Relaxed structures: Ca2Co3O8

In Ca2Co3O8, one Co atom in 6 (site 1 of 2) was replaced by Fe or Ru. All runs used one cell of 26 atoms, in which the atoms and the lattice relaxed.

Fe substituting for Co (site 1 of 2) in Ca2Co3O8 (C2/m), 1 in 6, spin-polarized, relaxed in r2SCAN:
{"group": "C2/m", "cell": {"a": 10.911, "b": 5.747, "c": 9.725, "beta": 109.45}, "sites": [["Ca", "4i", 0.2256, 0.5, 0.5849], ["Ca", "4i", 0.2272, 0.5, 0.0876], ["Co", "2c", 0, 0, 0.5], ["Co", "8j", 0.0002, 0.2581, 0.7495], ["Fe", "2a", 0, 0, 0], ["O", "4i", 0.0953, 0, 0.7023], ["O", "4i", 0.0953, 0, 0.1974], ["O", "4i", 0.0986, 0.5, 0.2292], ["O", "4i", 0.1011, 0.5, 0.7306], ["O", "8j", 0.0974, 0.2215, 0.4448], ["O", "8j", 0.0991, 0.2212, 0.9484]]}

Fe substituting for Co (site 1 of 2) in Ca2Co3O8 (C2/m), 1 in 6, spin-polarized, relaxed in PBEsol:
{"group": "C2/m", "cell": {"a": 10.791, "b": 5.755, "c": 9.734, "beta": 109.58}, "sites": [["Ca", "4i", 0.2252, 0.5, 0.5845], ["Ca", "4i", 0.2262, 0.5, 0.0858], ["Co", "2c", 0, 0, 0.5], ["Co", "8j", 0.0001, 0.2573, 0.2507], ["Fe", "2a", 0, 0, 0], ["O", "4i", 0.0948, 0, 0.1991], ["O", "4i", 0.095, 0, 0.7019], ["O", "4i", 0.1, 0.5, 0.2305], ["O", "4i", 0.1015, 0.5, 0.7321], ["O", "8j", 0.0982, 0.2212, 0.4445], ["O", "8j", 0.0996, 0.2209, 0.9471]]}

Fe substituting for Co (site 1 of 2) in Ca2Co3O8 (C2/m), 1 in 6, spin-polarized, relaxed in HSE06:
{"group": "C2/m", "cell": {"a": 10.964, "b": 5.72, "c": 9.704, "beta": 109.3}, "sites": [["Ca", "4i", 0.2268, 0.5, 0.5859], ["Ca", "4i", 0.2307, 0.5, 0.0875], ["Co", "2c", 0, 0, 0.5], ["Co", "8j", 0.0006, 0.2573, 0.7495], ["Fe", "2a", 0, 0, 0], ["O", "4i", 0.0936, 0.5, 0.2241], ["O", "4i", 0.0937, 0, 0.7021], ["O", "4i", 0.0944, 0, 0.1965], ["O", "4i", 0.1005, 0.5, 0.7271], ["O", "8j", 0.0975, 0.2217, 0.446], ["O", "8j", 0.0995, 0.2214, 0.9504]]}

Ru substituting for Co (site 1 of 2) in Ca2Co3O8 (C2/m), 1 in 6, spin-polarized, relaxed in PBEsol (doubtful):
{"group": "C2/m", "cell": {"a": 10.766, "b": 5.751, "c": 9.99, "beta": 109.85}, "sites": [["Ca", "4i", 0.2257, 0.5, 0.5821], ["Ca", "4i", 0.2259, 0.5, 0.0929], ["Co", "2c", 0, 0, 0.5], ["Co", "8j", 0.0006, 0.2586, 0.7424], ["O", "4i", 0.094, 0, 0.2089], ["O", "4i", 0.0966, 0, 0.6983], ["O", "4i", 0.1013, 0.5, 0.2355], ["O", "4i", 0.1016, 0.5, 0.7253], ["O", "8j", 0.0978, 0.2216, 0.4459], ["O", "8j", 0.1001, 0.2287, 0.9394], ["Ru", "2a", 0, 0, 0]]}

Ru substituting for Co (site 1 of 2) in Ca2Co3O8 (C2/m), 1 in 6, spin-polarized, relaxed in HSE06:
{"group": "C2/m", "cell": {"a": 11.008, "b": 5.731, "c": 9.869, "beta": 109.45}, "sites": [["Ca", "4i", 0.2287, 0.5, 0.0943], ["Ca", "4i", 0.2293, 0.5, 0.5801], ["Co", "2c", 0, 0, 0.5], ["Co", "8j", 0.0006, 0.2583, 0.7444], ["O", "4i", 0.093, 0.5, 0.7175], ["O", "4i", 0.0942, 0, 0.6986], ["O", "4i", 0.0954, 0, 0.2052], ["O", "4i", 0.0985, 0.5, 0.2301], ["O", "8j", 0.0978, 0.2213, 0.4479], ["O", "8j", 0.1026, 0.2293, 0.9439], ["Ru", "2a", 0, 0, 0]]}
